Crystal record: K2LuTlI6 (R3)

This crystal was built from K2YTlI6 (R3) by replacing Y by Lu.

Method
r2SCAN: meta-GGA DFT (our DFT code), gave the structure
HSE06: hybrid DFT (our DFT code), at the r2SCAN geometry
PBEsol: plane-wave DFT (our DFT code), relaxed for itself
PET-OMAD-S: machine-learned potential, relaxed for itself

Computing times, on virtual CPUs of a shared AMD EPYC server
Method | k-points | One run
r2SCAN (our DFT code) | 4×4×4 | 93 s on 1 CPU
PBEsol (our DFT code) | 4×4×4 | 68 s on 1 CPU
r2SCAN+D3(BJ)-ATM (our DFT code) | 4×4×4 | 58 s on 1 CPU
MVS (VASP) | 4×4×4 | not given
HSE06 (our DFT code) | 2×2×2 | 61 s on 1 CPU
HISS (our DFT code) | 2×2×2 | 74 s on 1 CPU
PET-OMAD-S | n/a | 1.2 s on 1 CPU
One run is the wall time to compute the 10-atom cell from scratch, at fixed geometry with those k-points, plus any analysis of its bands, orbitals and charges, which differs between methods.

Spin-orbit coupling is left out of the properties listed below, though the crystal holds I and Tl. The formation energy's elemental references include the I2 molecule.

Structure
The crystal is trigonal (R3). Its primitive cell in extended XYZ format, in Å:
10
Lattice="4.2887 2.4761 7.3271 -4.2887 2.4761 7.3271 0 -4.9522 7.3271" pbc="T T T"
K 0 0 0.013
K 0 0 11.273
Lu 0 0 6.765
I 3.339 0.192 12.423
I -1.503 -2.988 12.423
I -1.836 2.796 12.423
I 1.37 -1.975 8.563
I -2.395 -0.199 8.563
I 1.026 2.174 8.563
Tl 0 0 17.595

K has 6 I at 3.50 to 3.62 Å; Lu has 6 I at 2.98 to 3.00 Å; Tl has 6 I at 3.42 to 3.56 Å.

Properties
Property | r2SCAN | HSE06 | PBEsol | PET-OMAD-S
Band gap (eV) | 3.60 | 4.09 | 3.02 | n/a
Formation energy (eV/atom) | −1.588 | n/a | −1.414 | −1.297
Volume per atom (Å³) | 46.69 | n/a | 44.50 | 44.38
Mean static permittivity | 8.2 | n/a | 8.9 | n/a
Bulk modulus (GPa) | n/a | n/a | 13 | 13
Harmonic-mean electron mass (m_e) | 0.707 | n/a | 0.630 | n/a

In r2SCAN the gap is indirect; the valence edge is mainly I p.

Stability
At 0 K, r2SCAN finds no imaginary vibration at the zone centre.